Relaxed structures: B3AlNP3

In B3AlNP3, a fraction x of the P atoms was replaced by As. Every composition used one cell of 8 atoms with 3 of these sites, and the atoms and the lattice relaxed.

B3AlNP3 (Amm2), relaxed in r2SCANh (VASP):
{"group": "Amm2", "cell": {"a": 3.188, "b": 6.403, "c": 9.165}, "sites": [["Al", "2a", 0, 0, 0.4684], ["B", "2a", 0, 0, 0.0041], ["B", "4e", 0.5, 0.2185, 0.2605], ["N", "2b", 0.5, 0, 0.3554], ["P", "2b", 0.5, 0, 0.8801], ["P", "4d", 0, 0.2333, 0.1355]]}

B3AlNP3 (Amm2), relaxed in HSE06 (VASP):
{"group": "Amm2", "cell": {"a": 3.185, "b": 6.387, "c": 9.162}, "sites": [["Al", "2a", 0, 0, 0.4684], ["B", "2a", 0, 0, 0.0039], ["B", "4e", 0.5, 0.218, 0.2608], ["N", "2b", 0.5, 0, 0.3547], ["P", "2b", 0.5, 0, 0.8799], ["P", "4d", 0, 0.2331, 0.1358]]}

B3AlNAsP2 (Pm), relaxed in PBEsol (VASP):
{"group": "Pm", "cell": {"a": 5.655, "b": 3.235, "c": 5.665, "beta": 110.52}, "sites": [["Al", "1a", 0.4717, 0, 0.5428], ["As", "1a", 0.3753, 0, 0.1037], ["B", "1a", 0.9952, 0, 0.993], ["B", "1b", 0.0418, 0.5, 0.5217], ["B", "1b", 0.4848, 0.5, 0.9494], ["N", "1b", 0.3517, 0.5, 0.6434], ["P", "1a", 0.903, 0, 0.6312], ["P", "1b", 0.8765, 0.5, 0.1148]]}

B3AlNAsP2 (Pm), relaxed in r2SCANh (VASP):
{"group": "Pm", "cell": {"a": 5.655, "b": 3.232, "c": 5.667, "beta": 110.3}, "sites": [["Al", "1a", 0.4717, 0, 0.5413], ["As", "1a", 0.3728, 0, 0.1034], ["B", "1a", 0.9949, 0, 0.9918], ["B", "1b", 0.0418, 0.5, 0.5222], ["B", "1b", 0.4847, 0.5, 0.9521], ["N", "1b", 0.3548, 0.5, 0.6436], ["P", "1a", 0.9025, 0, 0.631], ["P", "1b", 0.8768, 0.5, 0.1147]]}

B3AlNAsP2 (Pm), relaxed in HSE06 (VASP):
{"group": "Pm", "cell": {"a": 5.651, "b": 3.231, "c": 5.662, "beta": 110.41}, "sites": [["Al", "1a", 0.4718, 0, 0.5415], ["As", "1a", 0.3727, 0, 0.1027], ["B", "1a", 0.9946, 0, 0.992], ["B", "1b", 0.0428, 0.5, 0.5224], ["B", "1b", 0.4844, 0.5, 0.9512], ["N", "1b", 0.354, 0.5, 0.6442], ["P", "1a", 0.9031, 0, 0.631], ["P", "1b", 0.8767, 0.5, 0.115]]}

B3AlNAs2P (Amm2), relaxed in PBEsol (VASP):
{"group": "Amm2", "cell": {"a": 3.281, "b": 6.509, "c": 9.437}, "sites": [["Al", "2a", 0, 0, 0.4612], ["As", "4d", 0, 0.2384, 0.1358], ["B", "2a", 0, 0, 0.9978], ["B", "4e", 0.5, 0.2177, 0.2667], ["N", "2b", 0.5, 0, 0.3545], ["P", "2b", 0.5, 0, 0.8814]]}

B3AlNAs2P (Amm2), relaxed in HSE06 (VASP):
{"group": "Amm2", "cell": {"a": 3.274, "b": 6.517, "c": 9.417}, "sites": [["Al", "2a", 0, 0, 0.4622], ["As", "4d", 0, 0.2374, 0.1354], ["B", "2a", 0, 0, 0.9983], ["B", "4e", 0.5, 0.2176, 0.2661], ["N", "2b", 0.5, 0, 0.3552], ["P", "2b", 0.5, 0, 0.8813]]}

B3AlNAs3 (Amm2), relaxed in PBEsol (VASP):
{"group": "Amm2", "cell": {"a": 3.326, "b": 6.639, "c": 9.532}, "sites": [["Al", "2a", 0, 0, 0.4621], ["As", "2b", 0.5, 0, 0.8802], ["As", "4d", 0, 0.2362, 0.1359], ["B", "2a", 0, 0, 0.0043], ["B", "4e", 0.5, 0.2099, 0.264], ["N", "2b", 0.5, 0, 0.3536]]}

B3AlNAs3 (Amm2), relaxed in r2SCANh (VASP):
{"group": "Amm2", "cell": {"a": 3.319, "b": 6.649, "c": 9.516}, "sites": [["Al", "2a", 0, 0, 0.4629], ["As", "2b", 0.5, 0, 0.8804], ["As", "4d", 0, 0.2357, 0.1352], ["B", "2a", 0, 0, 0.0045], ["B", "4e", 0.5, 0.2108, 0.2633], ["N", "2b", 0.5, 0, 0.3551]]}

B3AlNAs3 (Amm2), relaxed in HSE06 (VASP):
{"group": "Amm2", "cell": {"a": 3.318, "b": 6.636, "c": 9.517}, "sites": [["Al", "2a", 0, 0, 0.4629], ["As", "2b", 0.5, 0, 0.8802], ["As", "4d", 0, 0.2353, 0.1355], ["B", "2a", 0, 0, 0.0042], ["B", "4e", 0.5, 0.2102, 0.2636], ["N", "2b", 0.5, 0, 0.3545]]}
